Relaxed structures: Ge2Sb4Se3Te5

The amount of Sn in Ge2Sb4Se3Te5 was varied, by putting it in place of one Sb atom (site 1 of 4) in cells of 42 and 14 atoms. In each cell the atoms and the lattice relaxed.

Ge2Sb4Se3Te5 (R3m), relaxed in rVV10:
{"group": "R3m", "cell": {"a": 4.254, "c": 82.008}, "sites": [["Ge", "3a", 0, 0, 0.2184], ["Ge", "3a", 0, 0, 0.7154], ["Sb", "3a", 0, 0, 0.2867], ["Sb", "3a", 0, 0, 0.5017], ["Sb", "3a", 0, 0, 0.7843], ["Sb", "3a", 0, 0, 0.9984], ["Se", "3a", 0, 0, 0.0635], ["Se", "3a", 0, 0, 0.643], ["Se", "3a", 0, 0, 0.9351], ["Te", "3a", 0, 0, 0.1437], ["Te", "3a", 0, 0, 0.3536], ["Te", "3a", 0, 0, 0.4296], ["Te", "3a", 0, 0, 0.5695], ["Te", "3a", 0, 0, 0.857]]}

Ge2Sb4Se3Te5 (R3m), relaxed in r2SCAN+rVV10:
{"group": "R3m", "cell": {"a": 4.149, "c": 81.928}, "sites": [["Ge", "3a", 0, 0, 0.2172], ["Ge", "3a", 0, 0, 0.7143], ["Sb", "3a", 0, 0, 0.2875], ["Sb", "3a", 0, 0, 0.502], ["Sb", "3a", 0, 0, 0.7855], ["Sb", "3a", 0, 0, 0.9985], ["Se", "3a", 0, 0, 0.062], ["Se", "3a", 0, 0, 0.6432], ["Se", "3a", 0, 0, 0.9361], ["Te", "3a", 0, 0, 0.1441], ["Te", "3a", 0, 0, 0.3535], ["Te", "3a", 0, 0, 0.4309], ["Te", "3a", 0, 0, 0.568], ["Te", "3a", 0, 0, 0.8571]]}

Sn substituting for Sb (site 1 of 4) in Ge2Sb4Se3Te5 (R3m), 8.33% Sn, relaxed in rVV10:
42
Lattice="6.3715 -3.6929 -0.0003 0.0124 -7.3644 0.0003 -2.1186 -1.2232 -27.418" pbc="T T T"
Sb 2.141 -8.592 -27.27
Sb 0.013 -4.907 -27.27
Sb 4.256 -4.914 -27.269
Se 4.263 -9.825 -25.473
Se 2.134 -6.139 -25.473
Se 0.007 -2.453 -25.473
Sb 0.005 -7.369 -23.566
Sb 4.249 -7.375 -23.567
Sb 2.121 -3.69 -23.567
Se 2.13 -8.6 -22.077
Se 0.001 -4.913 -22.077
Se 4.245 -4.921 -22.077
Te 4.26 -9.825 -19.43
Te 2.132 -6.141 -19.438
Te 0.005 -2.455 -19.43
Ge 0.01 -7.366 -17.974
Ge 4.25 -7.37 -17.97
Ge 2.127 -3.692 -17.97
Te 2.137 -8.598 -15.675
Te 0.006 -4.907 -15.675
Te 4.255 -4.915 -15.694
Sb 2.134 -6.14 -13.866
Sb 4.256 -9.833 -13.845
Sb -0.003 -2.455 -13.845
Te 0.018 -7.361 -11.862
Te 4.248 -7.392 -11.868
Te 2.106 -3.683 -11.868
Sn 4.244 -4.921 -9.742
Sb 2.126 -8.606 -9.615
Sb -0.006 -4.913 -9.615
Te 4.245 -9.824 -7.914
Te 2.11 -6.153 -7.921
Te -0.001 -2.469 -7.914
Se 0.03 -7.354 -5.217
Se 4.279 -7.348 -5.212
Se 2.16 -3.677 -5.212
Ge 2.158 -8.583 -4.005
Ge 0.03 -4.897 -4.005
Ge 4.275 -4.904 -3.995
Te 4.269 -9.822 -1.657
Te 2.141 -6.136 -1.657
Te 0.012 -2.45 -1.657

Sn substituting for Sb (site 1 of 4) in Ge2Sb4Se3Te5 (R3m), 8.33% Sn, relaxed in r2SCAN+rVV10:
42
Lattice="6.2153 -3.6013 -0.0013 0.0112 -7.1833 0.0013 -2.0606 -1.1897 -27.3143" pbc="T T T"
Sb 2.083 -8.383 -27.184
Sb 0.008 -4.789 -27.184
Sb 4.147 -4.796 -27.181
Se 4.154 -9.586 -25.386
Se 2.079 -5.99 -25.388
Se 0.002 -2.394 -25.386
Sb -0.001 -7.19 -23.54
Sb 4.141 -7.196 -23.542
Sb 2.065 -3.601 -23.542
Se 2.075 -8.39 -22.063
Se -0.002 -4.792 -22.063
Se 4.141 -4.799 -22.064
Te 4.166 -9.579 -19.238
Te 2.091 -5.982 -19.25
Te 0.014 -2.387 -19.238
Ge 0.024 -7.176 -17.804
Ge 4.155 -7.182 -17.804
Ge 2.084 -3.595 -17.804
Te 2.098 -8.379 -15.616
Te 0.019 -4.778 -15.616
Te 4.163 -4.786 -15.634
Sb 4.166 -9.583 -13.81
Sb 2.093 -5.981 -13.825
Sb 0.011 -2.386 -13.81
Te 0.025 -7.175 -11.846
Te 4.156 -7.195 -11.848
Te 2.074 -3.588 -11.848
Sn 4.155 -4.791 -9.78
Sb 2.089 -8.383 -9.676
Sb 0.011 -4.784 -9.676
Te 4.154 -9.568 -7.983
Te 2.071 -5.994 -7.987
Te 0.018 -2.403 -7.983
Se 0.014 -7.182 -5.1
Se 4.161 -7.174 -5.097
Se 2.094 -3.594 -5.097
Ge 2.093 -8.378 -3.918
Ge 0.017 -4.783 -3.918
Ge 4.159 -4.789 -3.906
Te 4.152 -9.587 -1.647
Te 2.075 -5.992 -1.647
Te 0 -2.396 -1.647

Sn substituting for Sb (site 1 of 4) in Ge2Sb4Se3Te5 (R3m), 25% Sn, relaxed in rVV10:
14
Lattice="-2.1113 3.6569 0 -2.1261 -3.6654 -0.0101 2.1888 1.2637 27.4581" pbc="T T T"
Sb 0.004 0.002 0.146
Se -2.116 -1.222 1.967
Sb -2.109 1.22 3.866
Se 0.004 0.002 5.38
Te -2.094 -1.209 8.025
Ge -2.091 1.231 9.513
Te 0.027 0.016 11.689
Sb -2.09 -1.206 13.569
Te -2.09 1.231 15.52
Sn 0.037 0.021 17.792
Te 0.036 2.458 19.49
Se -2.042 1.259 22.219
Ge 0.065 0.037 23.434
Te 0.081 2.485 25.798
